Computed properties of V5Al2 (C2/m)

The starting structure is a calculated one from the Alexandria database (agm005532081).

Method
r2SCAN: meta-GGA DFT (our DFT code), gave the structure
HSE06: hybrid DFT (our DFT code), at the r2SCAN geometry
PBEsol: plane-wave DFT (our DFT code), relaxed for itself
PET-OMat-S: machine-learned potential, relaxed for itself

Computing times, on virtual CPUs of a shared AMD EPYC server
Method | k-points | One run
r2SCAN (our DFT code) | 13×13×6 | 1.8 min on 1 CPU
r2SCAN (VASP) | 13×13×6 | not given
PBEsol (our DFT code) | 13×13×6 | 71 s on 1 CPU
r2SCAN-L (VASP) | 13×13×6 | not given
r2SCAN (our DFT code, second run) | 13×13×6 | 69 s on 1 CPU
HSE06 (our DFT code) | 12×12×6 | 68 s on 8 CPUs
PET-OMat-S | n/a | under 1 s on 1 CPU
One run is the wall time to compute the 7-atom cell from scratch, at fixed geometry with those k-points, plus any analysis of its bands, orbitals and charges, which differs between methods.

HSE06 tends to make a metal's bands too wide and its moments too large, so a GGA is often nearer to measurement. The density of states is a broadened average over interpolated bands, and can be 20% or more from the value at the Fermi level itself.

Structure
The crystal is monoclinic (C2/m). Its primitive cell in extended XYZ format, in Å:
7
Lattice="4.6137 -1.5851 -0.0046 4.6137 1.5851 -0.0046 -0.8667 0 6.6323" pbc="T T T"
Al 3.643 0 1.89
Al 4.717 0 4.733
V 0 0 0
V 1.044 0 2.791
V 7.317 0 3.832
V 2.029 0 5.752
V 6.331 0 0.871

Properties
Property | Method and value
Formation energy (eV/atom) | r2SCAN gives −0.183, PBEsol gives −0.134, PET-OMat-S gives −0.159
Volume per atom (Å³) | r2SCAN gives 13.86, PBEsol gives 13.62, PET-OMat-S gives 14.07
Bulk modulus (GPa) | PBEsol gives 167, PET-OMat-S gives 154
Density of states at E_F (states/eV per atom) | r2SCAN gives 1.04, HSE06 gives 0.62, PBEsol gives 1.19
Shear modulus (GPa) | PBEsol gives 65, PET-OMat-S gives 65
Debye temperature from elasticity (K) | PBEsol gives 487, PET-OMat-S gives 489
Highest phonon at Γ (cm⁻¹) | PBEsol gives 371, PET-OMat-S gives 358

It has no band gap in r2SCAN, and the states at the Fermi level are mainly V d. It has none in HSE06 either.

Stability
At 0 K, PBEsol finds no imaginary vibration at the zone centre.